Relaxed structures: ZnN6

In ZnN6, every Zn atom was replaced by Cd or Hg. Each began in the structure of ZnN6, and the atoms and the lattice relaxed within its symmetry.

ZnN6 (P21/c), relaxed in rev-vdW-DF2 (VASP):
{"group": "P2_1/c", "cell": {"a": 3.458, "b": 16.275, "c": 7.378, "beta": 111.24}, "sites": [["N", "4e", 0.1553, 0.5377, 0.6729], ["N", "4e", 0.1994, 0.7411, 0.6406], ["N", "4e", 0.2946, 0.7005, 0.2334], ["N", "4e", 0.3704, 0.0966, 0.5388], ["N", "4e", 0.3878, 0.6378, 0.3319], ["N", "4e", 0.3999, 0.5679, 0.8207], ["Zn", "4e", 0.0614, 0.0842, 0.1019]]}

CdN6 (P21/c), held on the lattice of ZnN6, relaxed in rev-vdW-DF2 (VASP):
{"group": "P2_1/c", "cell": {"a": 3.458, "b": 16.274, "c": 7.377, "beta": 111.23}, "sites": [["Cd", "4e", 0.1078, 0.5921, 0.3838], ["N", "4e", 0.2467, 0.0793, 0.5283], ["N", "4e", 0.2529, 0.6984, 0.6507], ["N", "4e", 0.3878, 0.7379, 0.2136], ["N", "4e", 0.3942, 0.5131, 0.671], ["N", "4e", 0.4267, 0.0467, 0.6733], ["N", "4e", 0.4852, 0.1717, 0.2196]]}
